Monoclinic Eu2BO3I from first principles

The starting structure is that of Ca2BO3Cl (P21/c), with Ca replaced by Eu, and Cl replaced by I.

VASP relaxed the atoms and the lattice in PBE+U, with PBE PAW potentials (B, O, I, Eu), a 520 eV cutoff, Gaussian smearing of 0.05 eV, U = 6 eV on Eu f and 5×3×2 k-points along the computed cell's own vectors. The spins are collinear and spin–orbit coupling is left out, so no moment has an orbital part. An atom's moment is the part within a sphere round it, so the atoms' moments needn't add up to the cell's. In a test, a search of spin orders like the one below ended with antiparallel spins for three in four known antiferromagnets, and with parallel ones for seven in eight ferromagnets.

Computing times, on virtual CPUs of a shared server
Method | k-points | Work | Runs | Total CPU time
PBE+U (VASP) | 5×3×2 | 1 cell of 28 atoms, relaxed | 5 | 20 h
A total includes any relaxation, mostly from another method's geometry, and further runs for band edges, spin states, other properties or references, whose cells and meshes can differ.

The PBE+U formation energy is against the pure elements, each relaxed by the same method. It includes the fitted corrections of Wang et al. (2021) that the Materials Project uses: −0.687 eV for each O and −0.379 eV for each I. In a test on known compounds, such values lay typically 0.05 eV per atom from measured enthalpies, and over 0.18 in one case of ten. It doesn't show whether the crystal is stable against other compounds.

The crystal is monoclinic, P21/c (No. 14), with a = 4.505 Å, b = 9.483 Å, c = 13.080 Å, β = 100.3°. These and the sites are of the conventional cell, and the computed one has 28 atoms.

Element | Site | Position | Spin moment in PBE+U (μB)
B | 4e | 0.2815, 0.3713, 0.1551 | 0.00
O | 4e | 0.1946, 0.5043, 0.1846 | −0.02
O | 4e | 0.2181, 0.2437, 0.1995 | −0.02
O | 4e | 0.4611, 0.3672, 0.0769 | −0.03
I | 4e | 0.1949, 0.8723, 0.1022 | −0.02
Eu | 4e | 0.3192, 0.1078, 0.3816 | 6.73
Eu | 4e | 0.7097, 0.1411, 0.1472 | 6.73

Property | Method and value
Net spin moment of the 28-atom cell | PBE+U gives 56.00 μB
Formation energy | PBE+U gives −2.934 eV/atom
Volume | PBE+U gives 19.63 Å³ per atom

In PBE+U the state given has parallel spins, and a gap at the computed k-points. Its spins started with sizes of 7 μB on Eu. The crystal was first relaxed from a start with parallel spins, and two other patterns of signs were then tried at that geometry. The first state is the one given. The nearest other had antiparallel spins that cancel, and lay 2 meV per atom of Eu above it. So small a difference leaves the true order open. The relaxation kept the symmetry of the atoms and their starting spins. Any distortions of under 0.02 Å were then averaged out.